Computed properties of Au8Ag2InGa (C2/m)

This crystal was modelled from Au4CuGa (Cmmm) by replacing Cu by Ag, then replacing 50% of the Ga by In in an ordered pattern.

We optimised the atoms and lattice with plane-wave r2SCAN in our DFT code, keeping the symmetry. For comparison we relaxed it with the hybrid HSE06 (our DFT code), PBEsol (our DFT code) and the machine-learned potential PET-MAD-S 1.6.

Computing times, on virtual CPUs of a shared Intel Xeon server
Method | k-points | One run
r2SCAN (our DFT code) | 8×8×8 | 2.7 min on 4 CPUs
r2SCAN (VASP) | 8×8×8 | not given
PBEsol (our DFT code) | 8×8×8 | 3.2 min on 2 CPUs
r2SCAN (our DFT code, second run) | 8×8×8 | 2.1 min on 4 CPUs
HISS (our DFT code) | 8×8×8 | 2.6 min on 16 CPUs
HSE06 (our DFT code) | 8×8×8 | 3.2 min on 16 CPUs
PET-MAD-S 1.6 | n/a | under 1 s on 1 CPU
One run is the wall time to compute the 12-atom cell from scratch, at fixed geometry with those k-points, plus any analysis of its bands, orbitals and charges, which differs between methods.

HSE06 tends to make a metal's bands too wide and its moments too large, so a GGA is often nearer to measurement. The density of states is a broadened average over interpolated bands, and can be 20% or more from the value at the Fermi level itself.

Monoclinic, C2/m (No. 12), with a = 8.369 Å, b = 8.569 Å, c = 6.261 Å, β = 109.4°
Ag 4e (1/4, 1/4, 0)
In 2a (0, 0, 0)
Ga 2b (0, 1/2, 0)
Au 8j (0.083, 0.251, 0.332), 4i (0.176, 0, 0.672), 4i (0.338, 0, 0.318)

Property | r2SCAN | HSE06 | PBEsol | PET-MAD-S 1.6
Formation energy (eV/atom) | −0.076 | −0.087 | −0.085 | −0.064
Volume per atom (Å³) | 17.65 | 17.73 | 17.14 | 17.79
Bulk modulus (GPa) | n/a | n/a | n/a | 103
Density of states within 0.4 eV of E_F (states/eV per atom) | 0.28 | 0.24 | 0.30 | n/a

It has no band gap in r2SCAN. It has none in HISS or HSE06 either.

At 0 K, PET-MAD-S 1.6 finds no imaginary vibration at the zone centre.